Relaxed structures: Pb3Zr2TiO9

One point defect at a time was put into Pb3Zr2TiO9: O vacancy (next to 1 Ti); O vacancy (next to 1 Ti and 1 Zr); Zr vacancy (site 2 of 2). The perfect cell has 30 atoms. Its lattice was held, and the atoms relaxed.

A neutral O vacancy (next to 1 Ti) in Pb3Zr2TiO9 (P3m1), 30-atom cell, relaxed in r2SCAN:
29
Lattice="5.7872 0 0 -2.8936 5.0119 0 0 0 14.4041" pbc="T T T"
Pb -2.843 4.982 0.066
O 2.765 0.114 0.442
O 4.177 2.561 0.442
Ti 3.074 1.566 1.528
Pb 0.43 3.093 2.301
O 4.319 0.848 2.81
O 1.558 0.921 2.879
O 2.875 3.203 2.879
Zr -2.789 4.951 3.877
Pb 3.017 1.599 4.746
O -0.029 1.581 5.331
O 1.51 4.247 5.331
O -1.517 4.217 5.373
Zr 0.043 3.316 6.319
Pb -2.852 4.988 7.241
O 2.843 0.022 7.785
O 1.406 2.529 7.783
O 4.296 2.538 7.785
Ti 2.881 1.678 8.69
Pb -0.028 3.358 9.596
O 1.461 0.933 10.069
O 4.177 0.93 10.075
O 2.816 3.28 10.069
Zr 5.711 0.044 11.055
Pb 2.75 1.753 11.938
O -1.55 4.236 12.486
O 0.043 1.622 12.553
O 1.511 4.164 12.553
Zr -0.093 3.395 13.493

A neutral O vacancy (next to 1 Ti) in Pb3Zr2TiO9 (P3m1), 30-atom cell, relaxed in PBEsol:
29
Lattice="5.7572 0 0 -2.8786 4.9859 0 0 0 14.3282" pbc="T T T"
Pb -2.824 4.955 0.117
O 2.734 0.119 0.42
O 4.143 2.558 0.42
Ti 3.056 1.56 1.526
Pb 0.418 3.082 2.313
O 4.308 0.837 2.769
O 1.555 0.911 2.842
O 2.868 3.183 2.842
Zr -2.762 4.919 3.857
Pb 3.049 1.564 4.762
O -0.059 1.582 5.275
O 1.479 4.246 5.275
O -1.517 4.2 5.353
Zr 0.053 3.293 6.294
Pb -2.804 4.943 7.24
O 2.814 0.024 7.734
O 1.398 2.517 7.724
O 4.265 2.537 7.734
Ti 2.875 1.664 8.656
Pb 0.004 3.321 9.571
O 4.14 0.934 10.023
O 1.427 0.951 9.997
O 2.768 3.274 9.997
Zr 5.678 0.046 11.004
Pb 2.71 1.76 11.916
O -1.523 4.203 12.38
O 0.065 1.606 12.493
O 1.52 4.127 12.493
Zr -0.095 3.379 13.427

A neutral O vacancy (next to 1 Ti and 1 Zr) in Pb3Zr2TiO9 (P3m1), 30-atom cell, relaxed in r2SCAN:
29
Lattice="5.7872 0 0 -2.8936 5.0119 0 0 0 14.4041" pbc="T T T"
Pb 5.558 0.133 0.063
O 1.405 2.53 0.516
O 2.985 0.016 0.606
O 4.372 2.419 0.606
Ti 2.805 1.722 1.397
Pb 0.164 3.247 2.511
O 1.441 0.934 2.746
O 2.805 3.296 2.746
Zr -2.717 4.91 3.92
Pb 3.256 1.461 4.568
O 0.005 1.57 5.292
O -1.433 4.168 5.315
O 1.536 4.223 5.292
Zr 0.15 3.255 6.328
Pb -2.637 4.864 7.31
O 2.818 0.006 7.774
O 1.424 2.519 7.812
O 4.297 2.568 7.774
Ti 2.954 1.636 8.671
Pb 0.119 3.273 9.654
O 4.171 0.933 10.062
O 1.434 0.962 10.069
O 2.778 3.289 10.069
Zr 5.739 0.028 11.088
Pb 2.81 1.719 11.908
O -0.101 1.661 12.52
O -1.594 4.261 12.526
O 1.405 4.268 12.52
Zr -0.112 3.406 13.546

A neutral O vacancy (next to 1 Ti and 1 Zr) in Pb3Zr2TiO9 (P3m1), 30-atom cell, relaxed in PBEsol:
29
Lattice="5.7572 0 0 -2.8786 4.9859 0 0 0 14.3282" pbc="T T T"
Pb 5.527 0.133 0.096
O 1.409 2.51 0.487
O 2.98 0.007 0.608
O 4.363 2.401 0.608
Ti 2.787 1.715 1.391
Pb 0.145 3.24 2.527
O 1.434 0.928 2.716
O 2.792 3.28 2.716
Zr -2.708 4.888 3.897
Pb 3.227 1.461 4.567
O -0.006 1.569 5.244
O 1.517 4.206 5.244
O -1.43 4.149 5.279
Zr 0.145 3.24 6.302
Pb -2.617 4.835 7.303
O 2.802 0.001 7.722
O 4.279 2.559 7.722
O 1.421 2.503 7.763
Ti 2.94 1.627 8.63
Pb 0.123 3.253 9.626
O 4.156 0.924 10.001
O 1.434 0.952 10.003
O 2.771 3.268 10.003
Zr 5.716 0.024 11.033
Pb 2.813 1.7 11.868
O -0.113 1.66 12.436
O 1.385 4.254 12.436
O -1.594 4.244 12.472
Zr -0.107 3.386 13.483

A neutral Zr vacancy (site 2 of 2) in Pb3Zr2TiO9 (P3m1), 30-atom cell, spin-polarized, relaxed in r2SCAN:
29
Lattice="5.7872 0 0 -2.8936 5.0119 0 0 0 14.4041" pbc="T T T"
O -1.433 2.514 0.608
O 1.433 2.514 0.608
O 0 4.996 0.608
Ti 2.894 1.671 1.451
Pb 0 3.341 2.353
O 1.588 0.917 2.871
O 4.199 0.917 2.871
O 2.894 3.178 2.871
Zr 0 0 3.608
Pb 2.894 1.671 4.793
O 0 1.279 5.358
O -1.786 4.373 5.358
O 1.786 4.373 5.358
Pb 0 0 7.391
O 2.894 0.082 7.784
O 1.518 2.465 7.784
O 4.27 2.465 7.784
Ti 2.894 1.671 8.727
Pb 0 3.341 9.038
O 1.538 0.888 10.123
O 4.25 0.888 10.123
O 2.894 3.236 10.123
Zr 0 0 11.049
Pb 2.894 1.671 11.903
O 0 1.58 12.579
O -1.526 4.222 12.579
O 1.526 4.222 12.579
Zr 0 3.341 13.506
Pb 0 0 14.351

A neutral Zr vacancy (site 2 of 2) in Pb3Zr2TiO9 (P3m1), 30-atom cell, spin-polarized, relaxed in PBEsol:
29
Lattice="5.7572 0 0 -2.8786 4.9859 0 0 0 14.3282" pbc="T T T"
O -1.425 2.501 0.597
O 1.425 2.501 0.597
O 0 4.969 0.597
Ti 2.879 1.662 1.453
Pb 0 3.324 2.378
O 1.578 0.911 2.851
O 4.179 0.911 2.851
O 2.879 3.164 2.851
Zr 0 0 3.62
Pb 2.879 1.662 4.805
O 0 1.318 5.321
O -1.738 4.327 5.321
O 1.738 4.327 5.321
Pb 0 0 7.3
O 2.879 0.08 7.731
O 1.508 2.453 7.731
O 4.249 2.453 7.731
Ti 2.879 1.662 8.685
Pb 0 3.324 8.994
O 1.532 0.885 10.061
O 4.225 0.885 10.061
O 2.879 3.216 10.061
Zr 0 0 10.996
Pb 2.879 1.662 11.875
O 0 1.572 12.502
O -1.517 4.2 12.502
O 1.517 4.2 12.502
Zr 0 3.324 13.451
Pb 0 0 14.305
